Relaxed structures: ScIn2GaN4

Films of ScIn2GaN4 with (11-20) faces were cut to different thicknesses. Each has the bulk's composition, and bare surfaces. The in-plane lattice was held at the bulk's, and all atoms relaxed.

The (11-20) surface of ScIn2GaN4 (R-3m), 4.8 Å film, relaxed in PBEsol:
24
Lattice="10.5026 0 0 -0.9719 5.4477 0 0 0 16.1949" pbc="T T F"
In 2.318 1.451 6.441
In 7.213 3.996 6.441
N 6.177 2.018 6.518
N 3.354 3.429 6.518
Sc 5.251 0 6.588
N 9.161 0.624 6.666
Ga -0.486 2.724 6.69
N 0.37 4.824 6.666
Ga 0 0 8.097
N 3.988 0.703 8.097
In 7.615 1.311 8.097
N 0.81 2.024 8.097
Sc 4.765 2.724 8.097
N 8.721 3.424 8.097
In 1.916 4.136 8.097
N 5.543 4.744 8.097
N 9.161 0.624 9.529
Ga -0.486 2.724 9.505
N 0.37 4.824 9.529
Sc 5.251 0 9.607
N 6.177 2.018 9.677
N 3.354 3.429 9.677
In 2.318 1.451 9.754
In 7.213 3.996 9.754

The (11-20) surface of ScIn2GaN4 (R-3m), 6.4 Å film, relaxed in PBEsol:
32
Lattice="10.5026 0 0 -0.9719 5.4477 0 0 0 17.7923" pbc="T T F"
In 2.434 1.425 6.435
In 7.097 4.022 6.435
N 6.129 1.993 6.527
N 3.402 3.454 6.527
Sc 5.251 0 6.617
N 9.131 0.861 6.561
N 0.4 4.587 6.561
Ga -0.486 2.724 6.861
Ga 0 0 7.585
N 0.921 1.829 7.936
N 8.61 3.619 7.936
N 3.888 0.69 8.018
In 7.642 1.376 8.029
Sc 4.765 2.724 7.969
In 1.889 4.072 8.029
N 5.643 4.757 8.018
Sc 5.251 0 9.823
In 2.375 1.348 9.764
N 6.129 2.033 9.775
N 3.402 3.414 9.775
In 7.156 4.099 9.764
N 9.096 0.895 9.857
N 0.435 4.552 9.857
Ga -0.486 2.724 10.207
Ga 0 0 10.932
N 0.886 1.863 11.231
Sc 4.765 2.724 11.175
N 8.645 3.585 11.231
N 3.888 0.731 11.265
N 5.643 4.717 11.265
In 7.582 1.298 11.357
In 1.948 4.149 11.357

The (11-20) surface of ScIn2GaN4 (R-3m), 8.0 Å film, relaxed in PBEsol:
40
Lattice="10.5026 0 0 -0.9719 5.4477 0 0 0 19.3898" pbc="T T F"
In 2.314 1.398 6.461
N 6.17 2.027 6.491
N 3.361 3.421 6.491
In 7.216 4.05 6.461
Sc 5.251 0 6.574
N 9.192 0.698 6.703
N 0.339 4.75 6.703
Ga -0.486 2.724 6.803
N 3.929 0.7 8.021
In 7.615 1.357 8.031
Sc 4.765 2.724 7.973
In 1.916 4.091 8.031
N 5.602 4.748 8.021
Ga 0 0 8.084
N 0.83 2.012 8.118
N 8.7 3.435 8.118
Sc 5.251 0 9.695
N 9.164 0.67 9.695
In 2.386 1.354 9.695
N 6.166 2.036 9.695
Ga -0.486 2.724 9.695
N 3.365 3.412 9.695
In 7.145 4.093 9.695
N 0.367 4.778 9.695
Ga 0 0 11.306
N 0.83 2.012 11.272
N 8.7 3.435 11.272
N 3.929 0.7 11.368
In 7.615 1.357 11.359
Sc 4.765 2.724 11.417
In 1.916 4.091 11.359
N 5.602 4.748 11.368
Ga -0.486 2.724 12.587
N 9.192 0.698 12.687
N 0.339 4.75 12.687
Sc 5.251 0 12.816
In 2.314 1.398 12.929
N 6.17 2.027 12.899
N 3.361 3.421 12.899
In 7.216 4.05 12.929
